Relaxed structures: Rb2CaCl2I2

One point defect at a time was put into Rb2CaCl2I2: Cl vacancy; Rb-on-Ca antisite; Rb interstitial. The perfect cell has 35 atoms. Its lattice was held, and the atoms relaxed.

A neutral Cl vacancy in Rb2CaCl2I2 (I4/mmm), 35-atom cell, spin-polarized, relaxed in r2SCAN:
{"group": "C2/m", "cell": {"a": 17.009, "b": 18.588, "c": 12.027, "beta": 135.0}, "sites": [["Ca", "2c", 0, 0, 0.5], ["Ca", "4i", 0.0963, 0.5, 0.2975], ["Ca", "4i", 0.1868, 0, 0.0938], ["Cl", "2b", 0, 0.5, 0], ["Cl", "4i", 0.0923, 0, 0.7963], ["Cl", "4i", 0.1062, 0.5, 0.8027], ["Cl", "4i", 0.204, 0, 0.6096], ["Cl", "4i", 0.2041, 0.5, 0.6015], ["I", "4h", 0, 0.1684, 0.5], ["I", "8j", 0.0973, 0.3325, 0.2978], ["I", "8j", 0.1938, 0.1675, 0.0973], ["Rb", "4h", 0, 0.3694, 0.5], ["Rb", "8j", 0.1037, 0.1341, 0.3093], ["Rb", "8j", 0.2011, 0.3685, 0.0985]]}

A neutral Cl vacancy in Rb2CaCl2I2 (I4/mmm), 35-atom cell, spin-polarized, relaxed in PBEsol:
{"group": "C2/m", "cell": {"a": 16.823, "b": 18.327, "c": 11.896, "beta": 135.0}, "sites": [["Ca", "2c", 0, 0, 0.5], ["Ca", "4i", 0.0963, 0.5, 0.2976], ["Ca", "4i", 0.1874, 0, 0.094], ["Cl", "2b", 0, 0.5, 0], ["Cl", "4i", 0.0914, 0, 0.796], ["Cl", "4i", 0.1064, 0.5, 0.8028], ["Cl", "4i", 0.2045, 0, 0.6106], ["Cl", "4i", 0.2046, 0.5, 0.6019], ["I", "4h", 0, 0.1686, 0.5], ["I", "8j", 0.0971, 0.3322, 0.2978], ["I", "8j", 0.1936, 0.1677, 0.0974], ["Rb", "4h", 0, 0.369, 0.5], ["Rb", "8j", 0.1038, 0.1341, 0.3092], ["Rb", "8j", 0.201, 0.3681, 0.0985]]}

A neutral Rb-on-Ca antisite in Rb2CaCl2I2 (I4/mmm), 35-atom cell, spin-polarized, relaxed in r2SCAN:
{"group": "I4/m", "cell": {"a": 12.027, "c": 18.588}, "sites": [["Ca", "8h", 0.0905, 0.7013, 0.5], ["Cl", "4c", 0, 0.5, 0], ["Cl", "8h", 0.1028, 0.1943, 0.5], ["Cl", "8h", 0.1094, 0.2164, 0], ["I", "4e", 0, 0, 0.1872], ["I", "16i", 0.0921, 0.7007, 0.3299], ["Rb", "2a", 0, 0, 0], ["Rb", "4e", 0, 0, 0.3766], ["Rb", "16i", 0.0996, 0.7058, 0.1289]]}

A neutral Rb-on-Ca antisite in Rb2CaCl2I2 (I4/mmm), 35-atom cell, spin-polarized, relaxed in PBEsol:
{"group": "I4/m", "cell": {"a": 11.896, "c": 18.327}, "sites": [["Ca", "8h", 0.0901, 0.7013, 0.5], ["Cl", "4c", 0, 0.5, 0], ["Cl", "8h", 0.1029, 0.1939, 0.5], ["Cl", "8h", 0.11, 0.216, 0], ["I", "4e", 0, 0, 0.1872], ["I", "16i", 0.0912, 0.7007, 0.3297], ["Rb", "2a", 0, 0, 0], ["Rb", "4e", 0, 0, 0.3767], ["Rb", "16i", 0.0996, 0.706, 0.1294]]}

A neutral Rb interstitial in Rb2CaCl2I2 (I4/mmm), 35-atom cell, relaxed in r2SCAN:
{"group": "I-4", "cell": {"a": 12.027, "c": 18.588}, "sites": [["Ca", "2a", 0, 0, 0], ["Ca", "8g", 0.0938, 0.6958, 0.5086], ["Cl", "4f", 0, 0.5, 0.5493], ["Cl", "8g", 0.0868, 0.2078, 0.9974], ["Cl", "8g", 0.1049, 0.1995, 0.507], ["I", "4e", 0, 0, 0.1683], ["I", "8g", 0.0841, 0.6886, 0.34], ["I", "8g", 0.1202, 0.7339, 0.6762], ["Rb", "2d", 0, 0.5, 0.75], ["Rb", "4e", 0, 0, 0.3728], ["Rb", "8g", 0.0919, 0.7059, 0.1377], ["Rb", "8g", 0.1243, 0.7291, 0.8776]]}

A neutral Rb interstitial in Rb2CaCl2I2 (I4/mmm), 35-atom cell, relaxed in PBEsol:
{"group": "I-4", "cell": {"a": 11.896, "c": 18.327}, "sites": [["Ca", "2a", 0, 0, 0], ["Ca", "8g", 0.0928, 0.6949, 0.5102], ["Cl", "4f", 0, 0.5, 0.555], ["Cl", "8g", 0.0842, 0.2093, 0.9973], ["Cl", "8g", 0.1058, 0.1991, 0.5071], ["I", "4e", 0, 0, 0.1687], ["I", "8g", 0.0822, 0.687, 0.341], ["I", "8g", 0.1208, 0.7364, 0.6777], ["Rb", "2d", 0, 0.5, 0.75], ["Rb", "4e", 0, 0, 0.3732], ["Rb", "8g", 0.0914, 0.707, 0.1394], ["Rb", "8g", 0.1271, 0.7316, 0.8778]]}
